Relaxed structures: YScIn2Al2N6

A uniaxial stress strained YScIn2Al2N6 along [0001]. Positive strain is tensile. The atoms and the rest of the lattice relaxed, so that the only stress is the imposed one.

YScIn2Al2N6 (P3m1), -0.5% uniaxial strain along [0001], relaxed in PBEsol (VASP):
{"group": "P3m1", "cell": {"a": 3.18, "c": 15.327}, "sites": [["Al", "1b", "1/3", "2/3", 0.0786], ["Al", "1b", "1/3", "2/3", 0.5884], ["In", "1c", "2/3", "1/3", 0.4249], ["In", "1c", "2/3", "1/3", 0.9151], ["N", "1a", 0, 0, 0.0083], ["N", "1a", 0, 0, 0.5183], ["N", "1b", "1/3", "2/3", 0.3371], ["N", "1b", "1/3", "2/3", 0.8265], ["N", "1c", "2/3", "1/3", 0.1516], ["N", "1c", "2/3", "1/3", 0.662], ["Sc", "1a", 0, 0, 0.7446], ["Y", "1a", 0, 0, 0.2446]]}

YScIn2Al2N6 (P3m1), +0.5% uniaxial strain along [0001], relaxed in PBEsol (VASP):
{"group": "P3m1", "cell": {"a": 3.173, "c": 15.481}, "sites": [["Al", "1b", "1/3", "2/3", 0.0786], ["Al", "1b", "1/3", "2/3", 0.5884], ["In", "1c", "2/3", "1/3", 0.4249], ["In", "1c", "2/3", "1/3", 0.9152], ["N", "1a", 0, 0, 0.0084], ["N", "1a", 0, 0, 0.5182], ["N", "1b", "1/3", "2/3", 0.337], ["N", "1b", "1/3", "2/3", 0.8265], ["N", "1c", "2/3", "1/3", 0.1516], ["N", "1c", "2/3", "1/3", 0.6619], ["Sc", "1a", 0, 0, 0.7446], ["Y", "1a", 0, 0, 0.2446]]}

YScIn2Al2N6 (P3m1), +1% uniaxial strain along [0001], relaxed in PBEsol (VASP):
{"group": "P3m1", "cell": {"a": 3.171, "c": 15.558}, "sites": [["Al", "1b", "1/3", "2/3", 0.0787], ["Al", "1b", "1/3", "2/3", 0.5883], ["In", "1c", "2/3", "1/3", 0.4249], ["In", "1c", "2/3", "1/3", 0.9152], ["N", "1a", 0, 0, 0.0085], ["N", "1a", 0, 0, 0.5182], ["N", "1b", "1/3", "2/3", 0.3369], ["N", "1b", "1/3", "2/3", 0.8265], ["N", "1c", "2/3", "1/3", 0.1516], ["N", "1c", "2/3", "1/3", 0.6619], ["Sc", "1a", 0, 0, 0.7446], ["Y", "1a", 0, 0, 0.2447]]}

YScIn2Al2N6 (P3m1), +1% uniaxial strain along [0001], other dimensions held, relaxed in PBEsol (VASP):
{"group": "P3m1", "cell": {"a": 3.176, "c": 15.558}, "sites": [["Al", "1b", "1/3", "2/3", 0.0787], ["Al", "1b", "1/3", "2/3", 0.5883], ["In", "1c", "2/3", "1/3", 0.4248], ["In", "1c", "2/3", "1/3", 0.9152], ["N", "1a", 0, 0, 0.0084], ["N", "1a", 0, 0, 0.5182], ["N", "1b", "1/3", "2/3", 0.3369], ["N", "1b", "1/3", "2/3", 0.8265], ["N", "1c", "2/3", "1/3", 0.1517], ["N", "1c", "2/3", "1/3", 0.662], ["Sc", "1a", 0, 0, 0.7446], ["Y", "1a", 0, 0, 0.2447]]}
